Computed properties of CsNaMnH6 (F-43m)

CsNaMnH6 was derived from CsKMnH6 (F-43m; itself made from CsRbMnF6 by substitution) by replacing K by Na.

We optimised the atoms and lattice with plane-wave PBEsol in VASP, keeping the symmetry. We then ran the hybrid HSE06 (Quantum ESPRESSO) on the result. For comparison we relaxed it with the machine-learned potential PET-OMat-S+D3(BJ).

Computing times, on virtual CPUs of a shared server
Method | k-points | One run
PBEsol (VASP) | 5×5×5 | not given
SCAN (GPAW) | 5×5×5 | 2.5 min on 2 CPUs
HSE06 (Quantum ESPRESSO) | 3×3×3 | not given
PET-OMat-S+D3(BJ) | n/a | under 1 s on 1 CPU
One run is the wall time to compute the 9-atom cell from scratch, at fixed geometry with those k-points, plus any analysis of its bands, orbitals and charges, which differs between methods.

A machine-learned potential finds that this structure, once disturbed, distorts and gains at least 47 meV per atom. The HSE06 k-mesh misses a band edge, which was reached by a step of 0.17 eV along the PBEsol bands. The formation energy's elemental references include antiferromagnetic fcc Mn. Bulk CsNaMnH6 was computed with parallel spins. At its relaxed geometry under PBEsol, the lower of two antiparallel starts ends within 15 meV per magnetic atom, so the true order is left open. A review of the runs doubts the band gap from HSE06 (Quantum ESPRESSO), as the step to a band edge, which was taken from another method's bands, may not hold here.

{"space_group": "F-43m (No. 216)", "abc_angstrom": [8.281, 8.281, 8.281], "angles": [90, 90, 90], "sites": [["H", "24f", 0, 0, 0.1984], ["Na", "4c", 0.25, 0.25, 0.25], ["Mn", "4a", 0, 0, 0], ["Cs", "4d", 0.25, 0.25, 0.75]]}

At 0 K, PBEsol finds it unstable, with imaginary vibration at the zone centre (down to 347i cm⁻¹).

Band gap (eV): PBEsol gives 2.24, HSE06 gives 4.37
Formation energy (eV/atom): PBEsol gives −0.030, PET-OMat-S+D3(BJ) gives −0.048
Spin moment per atom (μB): PBEsol gives 0.33, HSE06 gives 0.33
Volume per atom (Å³): PBEsol gives 15.77, PET-OMat-S+D3(BJ) gives 16.01
Harmonic-mean electron mass (m_e): PBEsol gives 2.670

In PBEsol the conduction edge is mainly Mn d.